Relaxed structures: VPd

In VPd, every V atom was replaced by Ti, Nb, Mo or Ta. Each began in the structure of VPd, and the atoms and the lattice relaxed within its symmetry.

VPd (Pmma), relaxed in rMS-RPBEl (VASP):
{"group": "Pmma", "cell": {"a": 4.355, "b": 2.664, "c": 4.801}, "sites": [["Pd", "2f", 0.25, 0.5, 0.3263], ["V", "2e", 0.25, 0, 0.8316]]}

VPd (Pmma), relaxed in HISS (our DFT code):
{"group": "Pmma", "cell": {"a": 4.231, "b": 2.645, "c": 4.983}, "sites": [["Pd", "2f", 0.25, 0.5, 0.3313], ["V", "2e", 0.25, 0, 0.8456]]}

TiPd (Pmma), relaxed in rMS-RPBEl (VASP):
{"group": "Pmma", "cell": {"a": 4.593, "b": 2.781, "c": 4.866}, "sites": [["Pd", "2f", 0.25, 0.5, 0.3124], ["Ti", "2e", 0.25, 0, 0.7959]]}

TiPd (Pmma), relaxed in rev-vdW-DF2 (CP2K):
{"group": "Pmma", "cell": {"a": 4.568, "b": 2.783, "c": 4.871}, "sites": [["Pd", "2f", 0.25, 0.5, 0.3115], ["Ti", "2e", 0.25, 0, 0.7983]]}

NbPd (Pmma), unstable to distortion according to a learned potential, relaxed in PBEsol (our DFT code):
{"group": "Pmma", "cell": {"a": 4.553, "b": 2.777, "c": 4.998}, "sites": [["Nb", "2e", 0.25, 0, 0.8218], ["Pd", "2f", 0.25, 0.5, 0.3312]]}

NbPd (Pmma), unstable to distortion according to a learned potential, relaxed in rMS-RPBEl (VASP):
{"group": "Pmma", "cell": {"a": 4.58, "b": 2.789, "c": 5.025}, "sites": [["Nb", "2e", 0.25, 0, 0.8212], ["Pd", "2f", 0.25, 0.5, 0.3308]]}

NbPd (Pmma), unstable to distortion according to a learned potential, relaxed in HISS (our DFT code):
{"group": "Pmma", "cell": {"a": 4.549, "b": 2.768, "c": 5.056}, "sites": [["Nb", "2e", 0.25, 0, 0.8205], ["Pd", "2f", 0.25, 0.5, 0.3332]]}

NbPd (Pmma), unstable to distortion according to a learned potential, relaxed in rev-vdW-DF2 (CP2K):
{"group": "Pmma", "cell": {"a": 4.596, "b": 2.812, "c": 5.048}, "sites": [["Nb", "2e", 0.25, 0, 0.8221], ["Pd", "2f", 0.25, 0.5, 0.3306]]}

MoPd (Pmma), relaxed in PBEsol (our DFT code):
{"group": "Pmma", "cell": {"a": 4.43, "b": 2.706, "c": 4.9}, "sites": [["Mo", "2e", 0.25, 0, 0.8397], ["Pd", "2f", 0.25, 0.5, 0.3395]]}

MoPd (Pmma), relaxed in rMS-RPBEl (VASP):
{"group": "Pmma", "cell": {"a": 4.451, "b": 2.717, "c": 4.929}, "sites": [["Mo", "2e", 0.25, 0, 0.8399], ["Pd", "2f", 0.25, 0.5, 0.3398]]}

MoPd (Pmma), relaxed in HSE06 (our DFT code):
{"group": "Pmma", "cell": {"a": 4.427, "b": 2.703, "c": 4.938}, "sites": [["Mo", "2e", 0.25, 0, 0.8437], ["Pd", "2f", 0.25, 0.5, 0.3421]]}

MoPd (Pmma), relaxed in HISS (our DFT code):
{"group": "Pmma", "cell": {"a": 4.413, "b": 2.692, "c": 4.943}, "sites": [["Mo", "2e", 0.25, 0, 0.8443], ["Pd", "2f", 0.25, 0.5, 0.3428]]}

MoPd (Pmma), relaxed in rev-vdW-DF2 (CP2K):
{"group": "Pmma", "cell": {"a": 4.474, "b": 2.737, "c": 4.953}, "sites": [["Mo", "2e", 0.25, 0, 0.8402], ["Pd", "2f", 0.25, 0.5, 0.3396]]}

TaPd (Pmma), unstable to distortion according to a learned potential, relaxed in LDA (GPAW):
{"group": "Pmma", "cell": {"a": 4.539, "b": 2.752, "c": 4.942}, "sites": [["Pd", "2f", 0.25, 0.5, 0.3298], ["Ta", "2e", 0.25, 0, 0.82]]}

TaPd (Pmma), unstable to distortion according to a learned potential, relaxed in r2SCAN (VASP):
{"group": "Pmma", "cell": {"a": 4.614, "b": 2.787, "c": 5.024}, "sites": [["Pd", "2f", 0.25, 0.5, 0.3299], ["Ta", "2e", 0.25, 0, 0.8192]]}

TaPd (Pmma), unstable to distortion according to a learned potential, relaxed in rMS-RPBEl (VASP):
{"group": "Pmma", "cell": {"a": 4.603, "b": 2.776, "c": 5.003}, "sites": [["Pd", "2f", 0.25, 0.5, 0.3295], ["Ta", "2e", 0.25, 0, 0.8194]]}

TaPd (Pmma), unstable to distortion according to a learned potential, relaxed in HSE06 (our DFT code):
{"group": "Pmma", "cell": {"a": 4.622, "b": 2.764, "c": 5.029}, "sites": [["Pd", "2f", 0.25, 0.5, 0.3318], ["Ta", "2e", 0.25, 0, 0.8166]]}

TaPd (Pmma), unstable to distortion according to a learned potential, relaxed in HISS (our DFT code):
{"group": "Pmma", "cell": {"a": 4.636, "b": 2.75, "c": 5.018}, "sites": [["Pd", "2f", 0.25, 0.5, 0.3307], ["Ta", "2e", 0.25, 0, 0.814]]}

TaPd (Pmma), unstable to distortion according to a learned potential, relaxed in rev-vdW-DF2 (CP2K):
{"group": "Pmma", "cell": {"a": 4.612, "b": 2.798, "c": 5.018}, "sites": [["Pd", "2f", 0.25, 0.5, 0.3288], ["Ta", "2e", 0.25, 0, 0.8196]]}

NbPd (Pmma), held on the lattice of VPd, relaxed in PBEsol (our DFT code):
{"group": "Pmma", "cell": {"a": 4.322, "b": 2.652, "c": 4.76}, "sites": [["Nb", "2e", 0.25, 0, 0.826], ["Pd", "2f", 0.25, 0.5, 0.3333]]}

NbPd (Pmma), held on the lattice of VPd, relaxed in LDA (GPAW):
{"group": "Pmma", "cell": {"a": 4.287, "b": 2.629, "c": 4.72}, "sites": [["Nb", "2e", 0.25, 0, 0.8266], ["Pd", "2f", 0.25, 0.5, 0.3334]]}

NbPd (Pmma), held on the lattice of VPd, relaxed in r2SCAN (VASP):
{"group": "Pmma", "cell": {"a": 4.345, "b": 2.67, "c": 4.812}, "sites": [["Nb", "2e", 0.25, 0, 0.8257], ["Pd", "2f", 0.25, 0.5, 0.3333]]}

NbPd (Pmma), held on the lattice of VPd, relaxed in rMS-RPBEl (VASP):
{"group": "Pmma", "cell": {"a": 4.355, "b": 2.665, "c": 4.799}, "sites": [["Nb", "2e", 0.25, 0, 0.8253], ["Pd", "2f", 0.25, 0.5, 0.3331]]}

NbPd (Pmma), held on the lattice of VPd, relaxed in HSE06 (our DFT code):
{"group": "Pmma", "cell": {"a": 4.276, "b": 2.661, "c": 4.847}, "sites": [["Nb", "2e", 0.25, 0, 0.8264], ["Pd", "2f", 0.25, 0.5, 0.3349]]}

NbPd (Pmma), held on the lattice of VPd, relaxed in HISS (our DFT code):
{"group": "Pmma", "cell": {"a": 4.231, "b": 2.645, "c": 4.984}, "sites": [["Nb", "2e", 0.25, 0, 0.8272], ["Pd", "2f", 0.25, 0.5, 0.3372]]}

NbPd (Pmma), held on the lattice of VPd, relaxed in rev-vdW-DF2 (CP2K):
{"group": "Pmma", "cell": {"a": 4.357, "b": 2.681, "c": 4.811}, "sites": [["Nb", "2e", 0.25, 0, 0.8261], ["Pd", "2f", 0.25, 0.5, 0.333]]}
